Relaxed structures: LuScIn4S8

In LuScIn4S8, every In atom was replaced by Al or Ga. Each began in the structure of LuScIn4S8, and the atoms and the lattice relaxed within its symmetry.

LuScIn4S8 (C2/m), relaxed in PBEsol:
{"group": "C2/m", "cell": {"a": 13.479, "b": 7.694, "c": 7.701, "beta": 124.82}, "sites": [["In", "4e", 0.25, 0.25, 0], ["In", "4i", 0.1275, 0.5, 0.3796], ["Lu", "2c", 0, 0, 0.5], ["S", "4i", 0.2335, 0, 0.2173], ["S", "4i", 0.2396, 0, 0.7556], ["S", "8j", 0.008, 0.2318, 0.7636], ["Sc", "2a", 0, 0, 0]]}

LuScAl4S8 (C2/m), relaxed in r2SCAN:
{"group": "C2/m", "cell": {"a": 12.626, "b": 7.352, "c": 7.192, "beta": 124.65}, "sites": [["Al", "4e", 0.25, 0.25, 0], ["Al", "4i", 0.1227, 0.5, 0.3738], ["Lu", "2c", 0, 0, 0.5], ["S", "4i", 0.247, 0.5, 0.2309], ["S", "4i", 0.2488, 0, 0.2326], ["S", "8j", 0.0115, 0.2532, 0.7661], ["Sc", "2a", 0, 0, 0]]}

LuScAl4S8 (C2/m), relaxed in HISS:
{"group": "C2/m", "cell": {"a": 12.523, "b": 7.356, "c": 7.136, "beta": 124.5}, "sites": [["Al", "4e", 0.25, 0.25, 0], ["Al", "4i", 0.1216, 0.5, 0.3723], ["Lu", "2c", 0, 0, 0.5], ["S", "4i", 0.246, 0.5, 0.2275], ["S", "4i", 0.2498, 0, 0.2331], ["S", "8j", 0.0115, 0.2535, 0.7667], ["Sc", "2a", 0, 0, 0]]}

LuScAl4S8 (C2/m), relaxed in HSE06:
{"group": "C2/m", "cell": {"a": 12.608, "b": 7.354, "c": 7.187, "beta": 124.59}, "sites": [["Al", "4e", 0.25, 0.25, 0], ["Al", "4i", 0.1232, 0.5, 0.3739], ["Lu", "2c", 0, 0, 0.5], ["S", "4i", 0.2466, 0.5, 0.2285], ["S", "4i", 0.2487, 0, 0.2321], ["S", "8j", 0.0113, 0.2533, 0.7669], ["Sc", "2a", 0, 0, 0]]}

LuScGa4S8 (C2/m), relaxed in r2SCAN:
{"group": "C2/m", "cell": {"a": 12.92, "b": 7.302, "c": 7.483, "beta": 125.14}, "sites": [["Ga", "4e", 0.25, 0.25, 0], ["Ga", "4i", 0.1322, 0.5, 0.3824], ["Lu", "2a", 0, 0, 0], ["S", "4i", 0.2454, 0, 0.7579], ["S", "4i", 0.2494, 0.5, 0.7624], ["S", "8j", 0.0061, 0.2497, 0.7505], ["Sc", "2c", 0, 0, 0.5]]}

LuScGa4S8 (C2/m), relaxed in HISS:
{"group": "C2/m", "cell": {"a": 12.883, "b": 7.242, "c": 7.486, "beta": 125.16}, "sites": [["Ga", "4e", 0.25, 0.25, 0], ["Ga", "4i", 0.134, 0.5, 0.3854], ["Lu", "2a", 0, 0, 0], ["S", "4i", 0.2457, 0, 0.7566], ["S", "4i", 0.2488, 0.5, 0.7615], ["S", "8j", 0.0057, 0.251, 0.7491], ["Sc", "2c", 0, 0, 0.5]]}

LuScGa4S8 (C2/m), relaxed in HSE06:
{"group": "C2/m", "cell": {"a": 12.954, "b": 7.284, "c": 7.527, "beta": 125.24}, "sites": [["Ga", "4e", 0.25, 0.25, 0], ["Ga", "4i", 0.1339, 0.5, 0.3849], ["Lu", "2a", 0, 0, 0], ["S", "4i", 0.2451, 0, 0.7577], ["S", "4i", 0.249, 0.5, 0.7632], ["S", "8j", 0.0061, 0.2499, 0.7494], ["Sc", "2c", 0, 0, 0.5]]}

LuScAl4S8 (C2/m), held on the lattice of LuScIn4S8, relaxed in PBEsol:
{"group": "C2/m", "cell": {"a": 13.479, "b": 7.694, "c": 7.701, "beta": 124.82}, "sites": [["Al", "4e", 0.25, 0.25, 0], ["Al", "4i", 0.1236, 0.5, 0.3726], ["Lu", "2c", 0, 0, 0.5], ["S", "4i", 0.2436, 0, 0.2174], ["S", "4i", 0.2483, 0, 0.7726], ["S", "8j", 0.0127, 0.2449, 0.7673], ["Sc", "2a", 0, 0, 0]]}

LuScAl4S8 (C2/m), held on the lattice of LuScIn4S8, relaxed in r2SCAN:
{"group": "C2/m", "cell": {"a": 13.559, "b": 7.733, "c": 7.794, "beta": 124.95}, "sites": [["Al", "4e", 0.25, 0.25, 0], ["Al", "4i", 0.1225, 0.5, 0.3707], ["Lu", "2c", 0, 0, 0.5], ["S", "4i", 0.2441, 0, 0.215], ["S", "4i", 0.2489, 0, 0.774], ["S", "8j", 0.0116, 0.2457, 0.7656], ["Sc", "2a", 0, 0, 0]]}

LuScAl4S8 (C2/m), held on the lattice of LuScIn4S8, relaxed in HISS:
{"group": "C2/m", "cell": {"a": 13.487, "b": 7.661, "c": 7.804, "beta": 125.12}, "sites": [["Al", "4e", 0.25, 0.25, 0], ["Al", "4i", 0.1231, 0, 0.3691], ["Lu", "2d", 0, 0.5, 0.5], ["S", "4i", 0.2435, 0.5, 0.2094], ["S", "4i", 0.2494, 0.5, 0.78], ["S", "8j", 0.0128, 0.2546, 0.7682], ["Sc", "2b", 0, 0.5, 0]]}

LuScAl4S8 (C2/m), held on the lattice of LuScIn4S8, relaxed in HSE06:
{"group": "C2/m", "cell": {"a": 13.559, "b": 7.722, "c": 7.837, "beta": 125.06}, "sites": [["Al", "4e", 0.25, 0.25, 0], ["Al", "4i", 0.1211, 0, 0.3665], ["Lu", "2d", 0, 0.5, 0.5], ["S", "4i", 0.2425, 0.5, 0.2042], ["S", "4i", 0.2488, 0.5, 0.7828], ["S", "8j", 0.0141, 0.2568, 0.7699], ["Sc", "2b", 0, 0.5, 0]]}
